Crystal record: ZrIrSn (Pnma)

This crystal was derived from HfIrSn (P-62m) by relaxing it anew from a structure of space group Pnma, then replacing Hf by Zr.

r2SCAN: meta-GGA DFT (VASP), gave the structure
PBEsol: plane-wave DFT (VASP), relaxed for itself

Computing times, on virtual CPUs of a shared AMD EPYC server
Method | k-points | One run
r2SCAN (VASP) | 5×7×4 | not given
r2SCAN (GPAW) | 5×7×4 | 27 min on 8 CPUs
PBEsol (VASP) | 5×7×4 | not given
MS-PBEl (VASP) | 5×7×4 | not given
SCAN (VASP) | 5×7×4 | not given
One run is the wall time to compute the 12-atom cell from scratch, at fixed geometry with those k-points, plus any analysis of its bands, orbitals and charges, which differs between methods.

The density of states is a broadened average over interpolated bands, and can be 20% or more from the value at the Fermi level itself.

Orthorhombic, Pnma (No. 62), with a = 6.993 Å, b = 4.288 Å, c = 7.864 Å
Sn 4c (0.245, 1/4, 0.097)
Zr 4c (0.016, 1/4, 0.779)
Ir 4c (0.127, 1/4, 0.423)

Property | r2SCAN | PBEsol
Formation energy (eV/atom) | −0.682 | −0.642
Volume per atom (Å³) | 19.65 | 19.16
Density of states within 0.4 eV of E_F (states/eV per atom) | 0.48 | 0.51

It has no band gap in r2SCAN, and the states at the Fermi level are mainly Ir d and Zr d. The machine-learned potential SevenNet-l3i5 has no result, as it relaxes the crystal to another structure.

A sample of this composition has been made, with a cell that fits P-62c (Zumdick et al., 1999).